Relaxed structures: LaAuS2

Films of LaAuS2 with (001) faces were cut to different thicknesses. Each has the bulk's composition, and bare surfaces. Indices refer to the conventional cell of the ordered crystal (Pmma). The in-plane lattice was held at the bulk's, and all atoms relaxed.

The (001) surface of LaAuS2 (Pmma), 5.8 Å film, relaxed in HSE06:
8
Lattice="5.9605 0 0 0 5.8557 0 0 0 16.6402" pbc="T T F"
S 4.47 2.928 6.492
La 4.47 0 6.944
S 1.49 0 7.036
Au 0 2.928 8.32
Au 2.98 2.928 8.32
S 4.47 0 9.605
La 1.49 0 9.697
S 1.49 2.928 10.148

The (001) surface of LaAuS2 (Pmma), 5.8 Å film, relaxed in PBEsol:
8
Lattice="5.8367 0 0 0 5.7635 0 0 0 16.6402" pbc="T T F"
S 4.377 2.882 6.475
La 4.377 0 6.937
S 1.459 0 7.045
Au 0 2.882 8.32
Au 2.918 2.882 8.32
S 4.377 0 9.595
La 1.459 0 9.704
S 1.459 2.882 10.165

The (001) surface of LaAuS2 (Pmma), 5.8 Å film, relaxed in r2SCAN:
8
Lattice="5.9504 0 0 0 5.8617 0 0 0 16.6402" pbc="T T F"
S 4.463 2.931 6.487
La 4.463 0 6.938
S 1.488 0 7.025
Au 0 2.931 8.32
Au 2.975 2.931 8.32
S 4.463 0 9.615
La 1.488 0 9.702
S 1.488 2.931 10.153

The (001) surface of LaAuS2 (Pmma), 11.5 Å film, relaxed in HSE06:
16
Lattice="5.9605 0 0 0 5.8557 0 0 0 22.4093" pbc="T T F"
S 4.47 2.928 6.238
La 4.47 0 6.917
S 1.49 0 6.981
Au 0.015 2.928 8.033
Au 2.965 2.928 8.033
La 1.49 0 9.728
S 4.47 0 9.693
S 1.49 2.928 9.865
S 4.47 2.928 12.544
S 1.49 0 12.716
La 4.47 0 12.681
Au 2.996 2.928 14.376
Au 5.945 2.928 14.376
S 4.47 0 15.429
La 1.49 0 15.493
S 1.49 2.928 16.171

The (001) surface of LaAuS2 (Pmma), 11.5 Å film, relaxed in PBEsol:
16
Lattice="5.8367 0 0 0 5.7635 0 0 0 22.4093" pbc="T T F"
S 4.377 2.882 6.276
La 4.377 0 6.944
S 1.459 0 7.013
Au 0.016 2.882 8.091
Au 2.903 2.882 8.091
S 4.377 0 9.71
La 1.459 0 9.751
S 1.459 2.882 9.944
S 4.377 2.882 12.465
S 1.459 0 12.699
La 4.377 0 12.658
Au 2.934 2.882 14.318
Au 5.821 2.882 14.318
S 4.377 0 15.397
La 1.459 0 15.465
S 1.459 2.882 16.133

The (001) surface of LaAuS2 (Pmma), 11.5 Å film, relaxed in r2SCAN:
16
Lattice="5.9504 0 0 0 5.8617 0 0 0 22.4093" pbc="T T F"
S 4.463 2.931 6.243
La 4.463 0 6.909
S 1.488 0 6.965
Au 0.014 2.931 8.048
Au 2.961 2.931 8.048
La 1.488 0 9.73
S 4.463 0 9.702
S 1.488 2.931 9.885
S 4.463 2.931 12.524
S 1.488 0 12.707
La 4.463 0 12.679
Au 2.99 2.931 14.362
Au 5.936 2.931 14.362
S 4.463 0 15.444
La 1.488 0 15.5
S 1.488 2.931 16.166

The (001) surface of LaAuS2 (Pmma), 17.3 Å film, relaxed in HSE06:
24
Lattice="5.9605 0 0 0 5.8557 0 0 0 28.1783" pbc="T T F"
S 4.47 2.928 6.188
S 1.49 0 6.946
La 4.47 0 6.891
Au 0.015 2.928 7.982
Au 2.965 2.928 7.982
La 1.49 0 9.7
S 4.47 0 9.682
S 1.49 2.928 9.811
S 4.47 2.928 12.291
La 4.47 0 12.632
S 1.49 0 12.662
Au 0 2.928 14.089
Au 2.98 2.928 14.089
La 1.49 0 15.546
S 4.47 0 15.517
S 1.49 2.928 15.887
S 4.47 2.928 18.367
S 1.49 0 18.497
La 4.47 0 18.478
Au 2.995 2.928 20.196
Au 5.945 2.928 20.196
S 4.47 0 21.233
La 1.49 0 21.288
S 1.49 2.928 21.99

The (001) surface of LaAuS2 (Pmma), 17.3 Å film, relaxed in PBEsol:
24
Lattice="5.8367 0 0 0 5.7635 0 0 0 28.1783" pbc="T T F"
S 4.377 2.882 6.261
La 4.377 0 6.948
S 1.459 0 7.004
Au 0.015 2.882 8.076
Au 2.903 2.882 8.076
La 1.459 0 9.746
S 4.377 0 9.726
S 1.459 2.882 9.927
S 4.377 2.882 12.265
S 1.459 0 12.672
La 4.377 0 12.65
Au 0 2.882 14.089
Au 2.918 2.882 14.089
La 1.459 0 15.528
S 4.377 0 15.506
S 1.459 2.882 15.913
S 4.377 2.882 18.252
La 4.377 0 18.432
S 1.459 0 18.452
Au 2.933 2.882 20.102
Au 5.822 2.882 20.102
La 1.459 0 21.231
S 4.377 0 21.175
S 1.459 2.882 21.918

The (001) surface of LaAuS2 (Pmma), 17.3 Å film, relaxed in r2SCAN:
24
Lattice="5.9504 0 0 0 5.8617 0 0 0 28.1783" pbc="T T F"
S 4.463 2.931 6.192
S 1.488 0 6.926
La 4.463 0 6.88
Au 0.014 2.931 7.996
Au 2.962 2.931 7.996
La 1.488 0 9.697
S 4.463 0 9.686
S 1.488 2.931 9.831
S 4.463 2.931 12.282
S 1.488 0 12.65
La 4.463 0 12.631
Au 0 2.931 14.089
Au 2.975 2.931 14.089
La 1.488 0 15.547
S 4.463 0 15.528
S 1.488 2.931 15.896
S 4.463 2.931 18.347
S 1.488 0 18.492
La 4.463 0 18.482
Au 2.989 2.931 20.182
Au 5.937 2.931 20.182
La 1.488 0 21.299
S 4.463 0 21.252
S 1.488 2.931 21.986
